Relaxed structures: Ga3Al5P2As6

One point defect at a time was put into Ga3Al5P2As6: Ga vacancy (site 1 of 3); As vacancy (site 3 of 6); H interstitial. The perfect cell has 48 atoms. Its lattice was held, and the atoms relaxed.

Ga3Al5P2As6 (R3m), relaxed in r2SCAN:
{"group": "R3m", "cell": {"a": 3.976, "c": 77.917}, "sites": [["Al", "3a", 0, 0, 0.1251], ["Al", "3a", 0, 0, 0.2496], ["Al", "3a", 0, 0, 0.3761], ["Al", "3a", 0, 0, 0.7517], ["Al", "3a", 0, 0, 0.8739], ["As", "3a", 0, 0, 0.218], ["As", "3a", 0, 0, 0.3445], ["As", "3a", 0, 0, 0.5935], ["As", "3a", 0, 0, 0.7201], ["As", "3a", 0, 0, 0.8424], ["As", "3a", 0, 0, 0.969], ["Ga", "3a", 0, 0, 0.0004], ["Ga", "3a", 0, 0, 0.4983], ["Ga", "3a", 0, 0, 0.625], ["P", "3a", 0, 0, 0.0945], ["P", "3a", 0, 0, 0.4679]]}

Ga3Al5P2As6 (R3m), relaxed in PBEsol:
{"group": "R3m", "cell": {"a": 3.971, "c": 77.827}, "sites": [["Al", "3a", 0, 0, 0.1261], ["Al", "3a", 0, 0, 0.2482], ["Al", "3a", 0, 0, 0.6239], ["Al", "3a", 0, 0, 0.7505], ["Al", "3a", 0, 0, 0.8749], ["As", "3a", 0, 0, 0.0309], ["As", "3a", 0, 0, 0.1577], ["As", "3a", 0, 0, 0.2798], ["As", "3a", 0, 0, 0.4064], ["As", "3a", 0, 0, 0.6555], ["As", "3a", 0, 0, 0.782], ["Ga", "3a", 0, 0, 0.3749], ["Ga", "3a", 0, 0, 0.5018], ["Ga", "3a", 0, 0, 0.9995], ["P", "3a", 0, 0, 0.5322], ["P", "3a", 0, 0, 0.9054]]}

Ga3Al5P2As6 (R3m), relaxed in r2SCAN+D3(BJ)-ATM:
{"group": "R3m", "cell": {"a": 3.962, "c": 77.638}, "sites": [["Al", "3a", 0, 0, 0.1251], ["Al", "3a", 0, 0, 0.2496], ["Al", "3a", 0, 0, 0.376], ["Al", "3a", 0, 0, 0.7517], ["Al", "3a", 0, 0, 0.8739], ["As", "3a", 0, 0, 0.218], ["As", "3a", 0, 0, 0.3445], ["As", "3a", 0, 0, 0.5935], ["As", "3a", 0, 0, 0.7201], ["As", "3a", 0, 0, 0.8424], ["As", "3a", 0, 0, 0.969], ["Ga", "3a", 0, 0, 0.0004], ["Ga", "3a", 0, 0, 0.4983], ["Ga", "3a", 0, 0, 0.625], ["P", "3a", 0, 0, 0.0945], ["P", "3a", 0, 0, 0.4679]]}

A neutral Ga vacancy (site 1 of 3) in Ga3Al5P2As6 (R3m), 48-atom cell, relaxed in r2SCAN:
47
Lattice="0 6.8865 0 5.9638 -3.4432 0 -1.9879 -1.1477 -25.9723" pbc="T T T"
Ga 1.986 -1.147 -25.907
Ga 0 2.294 -25.907
As 3.974 -2.491 -25.205
As 2.158 1.246 -25.204
As -0.17 4.687 -25.205
Al 3.975 -2.317 -22.736
Al 2.005 1.158 -22.736
Al -0.02 4.601 -22.736
As 0.006 0.004 -21.866
As 3.975 -0.01 -21.866
As 1.979 3.447 -21.866
Al 0.003 0.002 -19.399
Al 3.975 -0.005 -19.399
Al 1.983 3.445 -19.399
P 1.987 -1.148 -18.635
P -0.001 2.295 -18.635
P 3.975 2.295 -18.645
Al 1.988 -1.148 -16.251
Al 0 2.295 -16.251
Al 3.975 2.295 -16.257
P 3.976 -2.297 -15.499
P 1.988 1.148 -15.499
P -0.001 4.591 -15.499
Ga 3.976 -2.296 -13.122
Ga 1.988 1.148 -13.122
Ga -0.001 4.592 -13.122
As 0 0 -12.263
As 3.976 0 -12.267
As 1.988 3.443 -12.267
Al 0.001 0 -9.794
Al 3.976 0 -9.801
Al 1.988 3.444 -9.801
As 1.991 -1.149 -8.953
As 0 2.299 -8.953
As 3.974 2.294 -8.954
Al 1.99 -1.149 -6.476
Al 0 2.298 -6.476
Al 3.975 2.295 -6.476
As 3.985 -2.3 -5.645
As 1.98 1.143 -5.647
As 0.001 4.601 -5.645
Ga 4.022 -2.32 -3.159
Ga 1.945 1.123 -3.162
Ga 0.002 4.644 -3.159
As 3.977 0.001 -2.391
As 1.99 3.444 -2.391
As 0.003 0.002 -2.185

A neutral Ga vacancy (site 1 of 3) in Ga3Al5P2As6 (R3m), 48-atom cell, relaxed in PBEsol:
47
Lattice="0 6.8788 0 5.9572 -3.4394 0 -1.9857 -1.1465 -25.9423" pbc="T T T"
Ga 1.985 -1.147 -25.856
Ga 0 2.293 -25.856
As 3.971 -2.558 -25.221
As 2.214 1.279 -25.22
As -0.23 4.718 -25.221
Al 3.97 -2.32 -22.746
Al 2.007 1.159 -22.747
Al -0.024 4.598 -22.746
As 0.01 0.006 -21.867
As 3.97 -0.014 -21.867
As 1.973 3.445 -21.867
Al 0.005 0.003 -19.396
Al 3.971 -0.007 -19.397
Al 1.979 3.442 -19.397
P 1.985 -1.147 -18.631
P -0.001 2.293 -18.631
P 3.97 2.292 -18.646
Al 3.971 2.293 -16.254
Al 1.985 -1.147 -16.245
Al 0 2.293 -16.245
P 3.972 -2.295 -15.493
P 1.986 1.146 -15.493
P -0.002 4.587 -15.493
Ga 3.973 -2.295 -13.116
Ga 1.986 1.147 -13.116
Ga -0.001 4.588 -13.116
As 0.001 0 -12.252
As 3.972 -0.001 -12.26
As 1.985 3.44 -12.26
Al 0.001 0.001 -9.777
Al 3.972 0 -9.788
Al 1.986 3.44 -9.788
As 1.99 -1.148 -8.93
As 0.001 2.298 -8.93
As 3.968 2.291 -8.93
Al 1.991 -1.148 -6.448
Al 0.001 2.299 -6.448
Al 3.968 2.291 -6.449
As 3.986 -2.3 -5.604
As 1.974 1.14 -5.604
As 0.001 4.602 -5.604
Ga 4.043 -2.333 -3.12
Ga 1.917 1.107 -3.121
Ga 0.001 4.667 -3.12
As 3.972 0.001 -2.368
As 1.987 3.44 -2.368
As 0.002 0.001 -2.026

A neutral Ga vacancy (site 1 of 3) in Ga3Al5P2As6 (R3m), 48-atom cell, relaxed in r2SCAN+D3(BJ)-ATM:
47
Lattice="0 6.862 0 5.9426 -3.431 0 -1.9809 -1.1437 -25.8795" pbc="T T T"
Ga 1.981 -1.144 -25.812
Ga 0 2.288 -25.812
As 3.962 -2.498 -25.125
As 2.162 1.248 -25.124
As -0.182 4.68 -25.125
Al 3.961 -2.311 -22.662
Al 1.999 1.154 -22.663
Al -0.021 4.585 -22.662
As 0.008 0.004 -21.794
As 3.96 -0.011 -21.794
As 1.97 3.435 -21.794
Al 0.003 0.002 -19.334
Al 3.961 -0.006 -19.335
Al 1.975 3.433 -19.335
P 1.98 -1.144 -18.573
P -0.001 2.287 -18.573
P 3.96 2.287 -18.584
Al 1.981 -1.144 -16.195
Al 0 2.287 -16.195
Al 3.961 2.287 -16.202
P 3.962 -2.289 -15.446
P 1.981 1.144 -15.446
P -0.001 4.575 -15.446
Ga 3.963 -2.289 -13.076
Ga 1.981 1.144 -13.076
Ga -0.001 4.576 -13.076
As 0 0 -12.217
As 3.962 0 -12.223
As 1.981 3.431 -12.223
Al 0.001 0.001 -9.756
Al 3.962 0 -9.764
Al 1.981 3.431 -9.764
As 1.984 -1.145 -8.917
As 0.001 2.291 -8.917
As 3.96 2.286 -8.918
Al 1.985 -1.144 -6.448
Al 0.001 2.291 -6.448
Al 3.96 2.287 -6.448
As 3.973 -2.292 -5.618
As 1.973 1.139 -5.618
As 0.001 4.587 -5.618
Ga 4.013 -2.315 -3.142
Ga 1.932 1.115 -3.143
Ga 0.001 4.633 -3.142
As 3.963 0.001 -2.381
As 1.982 3.431 -2.381
As 0.001 0.001 -2.145

A neutral As vacancy (site 3 of 6) in Ga3Al5P2As6 (R3m), 48-atom cell, relaxed in r2SCAN:
47
Lattice="0 6.8865 0 5.9638 -3.4432 0 -1.9879 -1.1477 -25.9723" pbc="T T T"
Ga -0.016 2.286 -25.956
Ga 3.96 2.287 -25.956
As 3.961 -2.301 -25.1
As 1.976 1.137 -25.1
As -0.011 4.584 -25.102
Al 3.988 -2.284 -22.622
Al 2.004 1.153 -22.622
Al 0.015 4.6 -22.627
As 0.014 0.01 -21.77
As 3.998 0.013 -21.759
As 2.003 3.451 -21.77
Al 0.036 0.027 -19.293
Al 4.029 0.031 -19.276
Al 2.03 3.461 -19.293
P 2.035 -1.12 -18.553
P 0.054 2.31 -18.506
P 4.016 2.335 -18.506
Al 2.102 -1.082 -16.172
Al 0.088 2.284 -16.099
Al 4.01 2.377 -16.099
P 0.063 4.627 -15.489
P 4.037 -2.202 -15.299
P 2.1 1.154 -15.299
Ga 0.348 4.792 -13.206
Ga 3.989 -1.951 -12.84
Ga 2.293 0.987 -12.84
As 0.008 0.08 -12.251
As 2.061 3.41 -12.251
Al 3.783 -0.112 -10.281
Al -0.109 -0.075 -9.83
Al 1.868 3.386 -9.83
As 1.918 -1.188 -9.072
As 3.859 2.139 -9.141
As -0.194 2.273 -9.141
Al 3.903 2.21 -6.652
Al -0.11 2.274 -6.652
Al 1.945 -1.173 -6.605
As 3.911 -2.365 -5.787
As 1.895 1.126 -5.787
As -0.057 4.558 -5.781
Ga 3.935 -2.331 -3.311
Ga 1.937 1.13 -3.311
Ga -0.042 4.567 -3.307
As -0.039 -0.024 -2.451
As 3.932 -0.025 -2.471
As 1.948 3.421 -2.451
Ga 3.959 -0.01 0.002

A neutral As vacancy (site 3 of 6) in Ga3Al5P2As6 (R3m), 48-atom cell, relaxed in PBEsol:
47
Lattice="0 6.8788 0 5.9572 -3.4394 0 -1.9857 -1.1465 -25.9423" pbc="T T T"
Ga -0.015 2.283 -25.927
Ga 3.955 2.285 -25.927
As 3.955 -2.297 -25.071
As 1.974 1.135 -25.071
As -0.011 4.58 -25.074
Al 3.983 -2.28 -22.592
Al 2.003 1.15 -22.592
Al 0.015 4.595 -22.597
As 0.014 0.01 -21.734
As 3.995 0.014 -21.719
As 2.001 3.447 -21.734
Al 0.036 0.027 -19.257
Al 2.027 3.457 -19.257
Al 4.026 0.032 -19.234
P 2.033 -1.119 -18.521
P 0.056 2.306 -18.469
P 4.01 2.335 -18.469
Al 2.101 -1.08 -16.14
Al 0.092 2.28 -16.064
Al 4.006 2.379 -16.064
P 0.063 4.622 -15.469
P 4.035 -2.195 -15.259
P 2.102 1.152 -15.259
Ga 0.336 4.78 -13.179
Ga 3.982 -1.922 -12.813
Ga 2.312 0.97 -12.813
As 0.011 0.096 -12.238
As 2.074 3.401 -12.238
Al 3.768 -0.118 -10.352
Al -0.117 -0.079 -9.816
Al 1.858 3.377 -9.816
As 3.847 2.11 -9.153
As -0.221 2.277 -9.153
As 1.927 -1.18 -9.08
Al 3.899 2.201 -6.664
Al -0.116 2.277 -6.664
Al 1.951 -1.166 -6.612
As 3.908 -2.369 -5.789
As 1.888 1.13 -5.789
As -0.051 4.556 -5.783
Ga 3.932 -2.33 -3.316
Ga 1.934 1.131 -3.316
Ga -0.04 4.563 -3.311
As -0.038 -0.024 -2.45
As 3.928 -0.025 -2.476
As 1.946 3.418 -2.45
Ga 3.955 -0.01 -0.004

A neutral As vacancy (site 3 of 6) in Ga3Al5P2As6 (R3m), 48-atom cell, relaxed in r2SCAN+D3(BJ)-ATM:
47
Lattice="0 6.862 0 5.9426 -3.431 0 -1.9809 -1.1437 -25.8795" pbc="T T T"
Ga -0.015 2.278 -25.865
Ga 3.946 2.279 -25.865
As 3.946 -2.292 -25.011
As 1.969 1.133 -25.011
As -0.011 4.568 -25.013
Al 3.973 -2.276 -22.541
Al 1.997 1.148 -22.541
Al 0.015 4.583 -22.546
As 0.014 0.009 -21.69
As 3.984 0.013 -21.677
As 1.996 3.438 -21.69
Al 0.035 0.026 -19.221
Al 4.014 0.03 -19.202
Al 2.021 3.448 -19.221
P 2.027 -1.117 -18.483
P 0.054 2.301 -18.435
P 4 2.327 -18.435
Al 2.093 -1.079 -16.108
Al 0.088 2.274 -16.036
Al 3.995 2.37 -16.036
P 0.06 4.609 -15.431
P 4.022 -2.193 -15.235
P 2.093 1.149 -15.235
Ga 0.336 4.769 -13.153
Ga 3.977 -1.937 -12.786
Ga 2.292 0.981 -12.786
As 0.01 0.08 -12.204
As 2.055 3.399 -12.204
Al 3.768 -0.112 -10.28
Al -0.109 -0.075 -9.789
Al 1.861 3.374 -9.789
As 3.845 2.122 -9.115
As -0.201 2.269 -9.115
As 1.919 -1.179 -9.045
Al 1.942 -1.166 -6.587
Al 3.89 2.201 -6.635
Al -0.111 2.269 -6.635
As 3.898 -2.358 -5.77
As 1.888 1.124 -5.77
As -0.054 4.544 -5.764
Ga 3.922 -2.323 -3.303
Ga 1.93 1.127 -3.303
Ga -0.04 4.551 -3.299
As 3.919 -0.025 -2.466
As -0.038 -0.023 -2.444
As 1.942 3.41 -2.444
Ga 3.945 -0.01 -0.001

A neutral H interstitial in Ga3Al5P2As6 (R3m), 48-atom cell, relaxed in r2SCAN:
49
Lattice="0 6.8865 0 5.9638 -3.4432 0 -1.9879 -1.1477 -25.9723" pbc="T T T"
Ga 0 2.295 -25.939
Ga 3.976 2.295 -25.939
As 3.97 -2.293 -25.111
As 1.988 1.142 -25.111
As 0.005 4.594 -25.111
Al 3.973 -2.294 -22.654
Al 1.988 1.145 -22.654
Al 0.003 4.593 -22.654
As -0.002 0.001 -21.821
As 3.978 0.001 -21.822
As 1.988 3.441 -21.821
Al 0 0 -19.361
Al 3.976 0 -19.362
Al 1.988 3.443 -19.361
P 1.989 -1.147 -18.623
P -0.001 2.296 -18.621
P 3.976 2.295 -18.621
Al 1.989 -1.147 -16.242
Al -0.001 2.296 -16.241
Al 3.976 2.294 -16.241
P 3.976 -2.298 -15.506
P 1.985 1.149 -15.506
P 0.002 4.592 -15.506
Ga 3.976 -2.301 -13.136
Ga 1.983 1.15 -13.136
Ga 0.005 4.594 -13.136
As 0 0 -12.282
As 3.976 0 -12.318
As 1.988 3.443 -12.282
Al 3.976 0 -9.872
Al 0 0 -9.82
Al 1.988 3.443 -9.82
As 2 -1.141 -9.011
As -0.012 2.302 -9.011
As 3.976 2.282 -9.011
Al 2.179 -1.038 -6.564
H 3.975 0 -6.648
Al 3.976 2.075 -6.564
Al -0.191 2.406 -6.564
As 3.976 -2.463 -5.704
As 1.843 1.232 -5.704
As 0.145 4.675 -5.704
Ga 3.976 -2.312 -3.264
Ga 1.974 1.156 -3.264
Ga 0.015 4.599 -3.265
As 3.976 0 -2.459
As 0 0 -2.408
As 1.988 3.443 -2.408
Ga 3.976 0 -0.003

A neutral H interstitial in Ga3Al5P2As6 (R3m), 48-atom cell, relaxed in PBEsol:
49
Lattice="0 6.8788 0 5.9572 -3.4394 0 -1.9857 -1.1465 -25.9423" pbc="T T T"
Ga 0.001 2.293 -25.882
Ga 3.972 2.293 -25.882
As 3.961 -2.286 -25.066
As 1.986 1.134 -25.066
As 0.012 4.593 -25.066
Al 3.965 -2.289 -22.612
Al 1.986 1.139 -22.612
Al 0.008 4.59 -22.612
As -0.004 0.003 -21.778
As 3.977 0.003 -21.78
As 1.986 3.434 -21.778
Al -0.002 0.001 -19.32
Al 3.973 0.001 -19.323
Al 1.986 3.438 -19.32
P 1.986 -1.146 -18.592
P -0.001 2.293 -18.588
P 3.971 2.292 -18.588
Al 1.987 -1.146 -16.214
Al -0.002 2.293 -16.211
Al 3.971 2.291 -16.211
P 3.971 -2.297 -15.485
P 1.982 1.148 -15.485
P 0.003 4.588 -15.485
Ga 3.971 -2.296 -13.119
Ga 1.982 1.148 -13.119
Ga 0.003 4.587 -13.119
As -0.001 0 -12.27
As 3.971 0 -12.304
As 1.985 3.439 -12.27
Al 3.971 0 -9.853
Al 0 0 -9.807
Al 1.985 3.439 -9.807
As 1.992 -1.143 -9.004
As -0.007 2.296 -9.004
As 3.971 2.285 -9.004
H 3.969 -0.001 -7.065
Al 2.306 -0.962 -6.567
Al 3.972 1.925 -6.566
Al -0.318 2.477 -6.566
As 3.972 -2.535 -5.675
As 1.776 1.268 -5.675
As 0.211 4.707 -5.675
Ga 3.972 -2.327 -3.261
Ga 1.957 1.164 -3.261
Ga 0.029 4.603 -3.262
As 3.972 0 -2.467
As 0 0 -2.366
As 1.986 3.44 -2.366
Ga 3.972 0 -0.009

A neutral H interstitial in Ga3Al5P2As6 (R3m), 48-atom cell, relaxed in r2SCAN+D3(BJ)-ATM:
49
Lattice="0 6.862 0 5.9426 -3.431 0 -1.9809 -1.1437 -25.8795" pbc="T T T"
Ga 0 2.287 -25.846
Ga 3.962 2.287 -25.846
As 3.956 -2.284 -25.021
As 1.981 1.137 -25.021
As 0.006 4.578 -25.021
Al 3.959 -2.286 -22.573
Al 1.981 1.14 -22.573
Al 0.003 4.577 -22.573
As -0.002 0.001 -21.743
As 3.964 0.001 -21.744
As 1.981 3.429 -21.743
Al -0.001 0 -19.291
Al 3.962 0 -19.293
Al 1.981 3.43 -19.291
P 1.982 -1.143 -18.557
P -0.001 2.288 -18.555
P 3.962 2.287 -18.555
Al 1.982 -1.143 -16.184
Al -0.001 2.288 -16.183
Al 3.962 2.286 -16.183
P 3.962 -2.29 -15.451
P 1.978 1.145 -15.451
P 0.002 4.576 -15.451
Ga 3.962 -2.293 -13.089
Ga 1.976 1.146 -13.089
Ga 0.005 4.578 -13.089
As 3.962 0 -12.273
As 0 0 -12.238
As 1.981 3.431 -12.238
Al 0 0 -9.785
Al 3.962 0 -9.835
Al 1.981 3.431 -9.785
As 1.992 -1.137 -8.978
As -0.011 2.294 -8.978
As 3.962 2.274 -8.978
H 3.961 0 -6.626
Al 2.169 -1.035 -6.54
Al 3.962 2.07 -6.54
Al -0.188 2.396 -6.54
As 3.962 -2.456 -5.683
As 1.835 1.228 -5.683
As 0.146 4.659 -5.683
Ga 3.962 -2.304 -3.253
Ga 1.967 1.152 -3.253
Ga 0.015 4.583 -3.253
As 3.962 0 -2.452
As 0 0 -2.399
As 1.981 3.431 -2.399
Ga 3.962 0 -0.005
